Relaxed structures: CaBiO2Cl

Films of CaBiO2Cl with (010) faces were cut to different thicknesses. Each has the bulk's composition, and bare surfaces. The in-plane lattice was held at the bulk's, and all atoms relaxed.

The (010) surface of CaBiO2Cl (P21/m), 4.1 Å film, relaxed in HSE06:
10
Lattice="7.7473 -0.0114 0 -1.6297 6.2766 0 0 0 15.0499" pbc="T T F"
O 0.79 0.136 6.434
Cl 1.709 3.517 6.368
O 5.052 0.307 6.545
Ca 2.956 1.149 6.814
Bi 6.78 1.251 7.066
Bi -0.663 5.014 7.984
Ca 3.162 5.116 8.236
O 1.066 5.958 8.505
O 5.328 6.129 8.616
Cl 4.408 2.748 8.682

The (010) surface of CaBiO2Cl (P21/m), 4.1 Å film, relaxed in PBEsol:
10
Lattice="7.6971 0 0 -1.6103 6.1425 0 0 0 15.0499" pbc="T T F"
O 0.813 0.087 6.419
O 4.986 0.249 6.5
Cl 1.619 3.447 6.469
Ca 2.923 1.106 6.789
Bi 6.723 1.244 6.996
Bi -0.636 4.899 8.054
Ca 3.164 5.037 8.261
Cl 4.468 2.696 8.581
O 1.1 5.893 8.55
O 5.274 6.056 8.631

The (010) surface of CaBiO2Cl (P21/m), 4.1 Å film, relaxed in r2SCAN:
10
Lattice="7.7594 -0.0186 0 -1.6381 6.2201 0 0 0 15.0499" pbc="T T F"
O 0.803 0.103 6.426
Cl 1.685 3.492 6.404
O 5.05 0.266 6.524
Ca 2.957 1.12 6.785
Bi 6.788 1.235 7.019
Bi -0.667 4.967 8.031
Ca 3.165 5.082 8.265
O 1.072 5.936 8.526
Cl 4.437 2.71 8.646
O 5.318 6.099 8.624

The (010) surface of CaBiO2Cl (P21/m), 6.1 Å film, relaxed in HSE06:
15
Lattice="7.7473 -0.0114 0 -1.6297 6.2766 0 0 0 17.0999" pbc="T T F"
O 5.012 0.064 6.486
O -0.906 6.206 6.547
Ca 2.886 0.879 6.56
Bi 6.735 1.145 6.571
Cl 1.686 3.324 6.61
O 6.869 0.394 8.55
Cl 4.745 2.84 8.55
Ca 3.138 5.125 8.55
Bi -0.709 5.234 8.55
O 1.131 6.219 8.55
Ca 2.886 0.879 10.54
Bi 6.735 1.145 10.529
Cl 1.686 3.324 10.49
O 5.012 0.064 10.614
O -0.906 6.206 10.553

The (010) surface of CaBiO2Cl (P21/m), 6.1 Å film, relaxed in PBEsol:
15
Lattice="7.6971 0 0 -1.6103 6.1425 0 0 0 17.0999" pbc="T T F"
O 4.959 0.066 6.473
O -0.863 6.038 6.516
Ca 2.856 0.876 6.559
Bi 6.707 1.146 6.571
Cl 1.606 3.286 6.699
O 6.825 0.345 8.55
Cl 4.759 2.796 8.55
Bi -0.656 5.061 8.55
Ca 3.144 5.05 8.55
O 1.161 6.139 8.55
Cl 1.606 3.286 10.401
Ca 2.856 0.876 10.541
Bi 6.707 1.146 10.529
O 4.959 0.066 10.627
O -0.863 6.038 10.584

The (010) surface of CaBiO2Cl (P21/m), 6.1 Å film, relaxed in r2SCAN:
15
Lattice="7.7594 -0.0186 0 -1.6381 6.2201 0 0 0 17.0999" pbc="T T F"
O 5.02 0.049 6.482
O -0.897 6.14 6.534
Ca 2.898 0.882 6.562
Bi 6.755 1.135 6.565
Cl 1.655 3.32 6.646
O 6.884 0.371 8.55
Cl 4.712 2.778 8.55
Ca 3.142 5.079 8.55
Bi -0.701 5.158 8.55
O 1.134 6.172 8.55
Ca 2.898 0.882 10.538
Bi 6.755 1.135 10.535
Cl 1.655 3.32 10.454
O 5.02 0.049 10.618
O -0.897 6.14 10.566

The (010) surface of CaBiO2Cl (P21/m), 8.2 Å film, relaxed in HSE06:
20
Lattice="7.7473 -0.0114 0 -1.6297 6.2766 0 0 0 19.1498" pbc="T T F"
O 0.822 0.425 6.516
O 5.097 0.532 6.513
Cl 1.787 3.809 6.468
Ca 2.993 1.39 6.714
Bi 6.807 1.576 6.869
Bi -0.619 5.396 8.243
Ca 3.198 5.398 8.366
O 2.768 0.169 8.571
O 6.966 0.409 8.639
Cl 4.653 3.025 8.693
Cl 1.464 3.24 10.457
O -0.849 5.856 10.511
O 3.349 6.096 10.579
Ca 2.919 0.867 10.784
Bi 6.737 0.869 10.907
Bi -0.689 4.689 12.281
Ca 3.125 4.876 12.436
O 1.021 5.734 12.637
O 5.296 5.84 12.634
Cl 4.331 2.456 12.682

The (010) surface of CaBiO2Cl (P21/m), 8.2 Å film, relaxed in PBEsol:
20
Lattice="7.6971 0 0 -1.6103 6.1425 0 0 0 19.1498" pbc="T T F"
O 0.825 0.318 6.485
O 5.028 0.436 6.487
Cl 1.691 3.679 6.57
Ca 2.95 1.291 6.69
Bi 6.751 1.504 6.823
Bi -0.596 5.197 8.277
Ca 3.186 5.255 8.396
O 2.767 0.162 8.575
O 6.9 0.374 8.631
Cl 4.649 2.909 8.682
Cl 1.437 3.234 10.468
O -0.813 5.769 10.519
O 3.319 5.981 10.575
Ca 2.901 0.888 10.754
Bi 6.683 0.945 10.873
Bi -0.665 4.638 12.327
Ca 3.137 4.852 12.459
Cl 4.396 2.463 12.58
O 1.059 5.707 12.662
O 5.262 5.824 12.665

The (010) surface of CaBiO2Cl (P21/m), 8.2 Å film, relaxed in r2SCAN:
20
Lattice="7.7594 -0.0186 0 -1.6381 6.2201 0 0 0 19.1498" pbc="T T F"
O 0.824 0.371 6.504
O 5.097 0.471 6.508
Cl 1.779 3.747 6.484
Ca 2.993 1.323 6.689
Bi 6.816 1.528 6.848
Bi -0.623 5.299 8.264
Ca 3.193 5.31 8.392
O 2.778 0.148 8.567
O 6.967 0.374 8.637
Cl 4.655 2.94 8.739
Cl 1.466 3.262 10.411
O -0.845 5.827 10.512
O 3.343 6.053 10.583
Ca 2.929 0.892 10.758
Bi 6.745 0.903 10.886
Bi -0.695 4.674 12.301
Ca 3.129 4.878 12.461
O 1.024 5.731 12.642
O 5.297 5.831 12.646
Cl 4.342 2.455 12.666
